Trigonal Fe5CoSe6 from first principles

The starting structure is that of FeSe (P6_3/mmc), with 1/6 of the Fe replaced by Co in one ordered arrangement.

How was it computed?
We optimised the atoms and lattice with plane-wave PBE in VASP, keeping the symmetry. For comparison we relaxed it with the machine-learned potential PET-OMat-S.

Computing times, on virtual CPUs of a shared server
Method | k-points | Work | Runs | Total CPU time
PBE (VASP) | 9×9×2 | 5 cells of 12 atoms, relaxed | 26 | 9.3 h
PET-OMat-S | n/a | 5 cells of 12 atoms, relaxed, some with phonons and elastic constants | 76 | 0.5 min
This crystal was computed as one of a series. A total includes any relaxation, mostly from another method's geometry, and further runs for band edges, spin states, other properties or references, whose cells and meshes can differ.

A machine-learned potential finds that this structure, once disturbed, distorts and gains at least 11 meV per atom. Bulk Fe5CoSe6 was computed with parallel spins. At its relaxed geometry under PBE, one antiparallel start ends about 130 meV per magnetic atom higher, and no other order was tried. The k-mesh alone can make changes of about 3% in the density of states, so its trend here is hardly resolved.

Where are the atoms?
data_Fe5CoSe6
_symmetry_space_group_name_H-M 'P-3m1'
_symmetry_Int_Tables_number 164
_cell_length_a 3.803
_cell_length_b 3.803
_cell_length_c 15.147
_cell_angle_alpha 90
_cell_angle_beta 90
_cell_angle_gamma 120
loop_
_atom_site_label
_atom_site_fract_x
_atom_site_fract_y
_atom_site_fract_z
Fe1 0 0 0
Fe2 0 0 0.1678
Fe3 0 0 0.3296
Co1 0 0 0.5
Se1 0.6667 0.3333 0.2508
Se2 0.3333 0.6667 0.0804
Se3 0.3333 0.6667 0.42

What is known of its stability?
At 0 K, PET-OMat-S finds it unstable, with imaginary vibration in a supercell of 48 atoms (down to 32i cm⁻¹).

What does the calculation predict?
Formation energy (eV/atom): PBE gives −0.089, PET-OMat-S gives −0.079
Spin moment per atom (μB): PBE gives 1.06
Volume per atom (Å³): PBE gives 15.81, PET-OMat-S gives 16.44
Bulk modulus (GPa): PET-OMat-S gives 91

It has no band gap in PBE, and the states at the Fermi level are mainly Fe d. r2SCAN in the program VASP disagrees on the spin moment per atom, giving 1.35 μB. Local-orbital LDA in the program CP2K has no result, as it didn't converge within the allowed steps.